Relaxed structures: BPO4

In BPO4, one P atom in 5 was replaced by Si, As or Sn. All runs used one cell of 30 atoms, in which the atoms and the lattice relaxed.

Si substituting for P in BPO4 (I-4), 1 in 5, spin-polarized, relaxed in r2SCAN (VASP):
{"group": "I-4", "cell": {"a": 9.795, "c": 6.759}, "sites": [["B", "2d", 0, 0.5, 0.75], ["B", "8g", 0.0996, 0.7962, 0.2573], ["O", "8g", 0.0007, 0.1332, 0.1402], ["O", "8g", 0.0336, 0.6936, 0.3835], ["O", "8g", 0.0681, 0.6039, 0.8713], ["O", "8g", 0.1013, 0.1721, 0.6236], ["O", "8g", 0.1992, 0.7263, 0.1303], ["P", "8g", 0.0995, 0.3029, 0.5012], ["Si", "2a", 0, 0, 0]]}

Si substituting for P in BPO4 (I-4), 1 in 5, spin-polarized, relaxed in PBEsol (GPAW):
{"group": "I-4", "cell": {"a": 9.847, "c": 6.769}, "sites": [["B", "2d", 0, 0.5, 0.75], ["B", "8g", 0.0996, 0.7963, 0.2569], ["O", "8g", 0.0009, 0.1347, 0.14], ["O", "8g", 0.0353, 0.6929, 0.3831], ["O", "8g", 0.0668, 0.6046, 0.8708], ["O", "8g", 0.1003, 0.1705, 0.6242], ["O", "8g", 0.2005, 0.7276, 0.131], ["P", "8g", 0.0993, 0.3028, 0.5011], ["Si", "2a", 0, 0, 0]]}

As substituting for P in BPO4 (I-4), 1 in 5, relaxed in r2SCAN (VASP):
{"group": "I-4", "cell": {"a": 9.8, "c": 6.698}, "sites": [["As", "2a", 0, 0, 0], ["B", "2d", 0, 0.5, 0.75], ["B", "8g", 0.1009, 0.206, 0.2557], ["O", "8g", 0.0087, 0.856, 0.1376], ["O", "8g", 0.0358, 0.3059, 0.3871], ["O", "8g", 0.0682, 0.396, 0.8711], ["O", "8g", 0.0994, 0.8281, 0.6307], ["O", "8g", 0.2016, 0.2757, 0.1304], ["P", "8g", 0.0984, 0.6983, 0.5036]]}

As substituting for P in BPO4 (I-4), 1 in 5, relaxed in PBEsol (GPAW):
{"group": "I-4", "cell": {"a": 9.843, "c": 6.708}, "sites": [["As", "2a", 0, 0, 0], ["B", "2d", 0, 0.5, 0.75], ["B", "8g", 0.1009, 0.2057, 0.2553], ["O", "8g", 0.0096, 0.8545, 0.1378], ["O", "8g", 0.0372, 0.3066, 0.3862], ["O", "8g", 0.0667, 0.3952, 0.8708], ["O", "8g", 0.0981, 0.8297, 0.6315], ["O", "8g", 0.2029, 0.274, 0.1308], ["P", "8g", 0.0983, 0.6985, 0.5035]]}

Sn substituting for P in BPO4 (I-4), 1 in 5, spin-polarized, relaxed in r2SCAN (VASP):
{"group": "I-4", "cell": {"a": 9.931, "c": 6.793}, "sites": [["B", "2d", 0, 0.5, 0.75], ["B", "8g", 0.1017, 0.7832, 0.266], ["O", "8g", 0.0064, 0.165, 0.1515], ["O", "8g", 0.045, 0.6917, 0.4137], ["O", "8g", 0.0665, 0.6044, 0.8681], ["O", "8g", 0.1056, 0.1775, 0.6366], ["O", "8g", 0.1986, 0.7103, 0.1389], ["P", "8g", 0.0946, 0.3045, 0.5097], ["Sn", "2a", 0, 0, 0]]}

Sn substituting for P in BPO4 (I-4), 1 in 5, spin-polarized, relaxed in PBEsol (GPAW):
{"group": "I-4", "cell": {"a": 9.954, "c": 6.806}, "sites": [["B", "2d", 0, 0.5, 0.75], ["B", "8g", 0.1016, 0.2157, 0.2652], ["O", "8g", 0.0069, 0.835, 0.1507], ["O", "8g", 0.0463, 0.3092, 0.4116], ["O", "8g", 0.0652, 0.3948, 0.868], ["O", "8g", 0.1038, 0.8246, 0.6368], ["O", "8g", 0.2003, 0.2871, 0.139], ["P", "8g", 0.0945, 0.6958, 0.5089], ["Sn", "2a", 0, 0, 0]]}
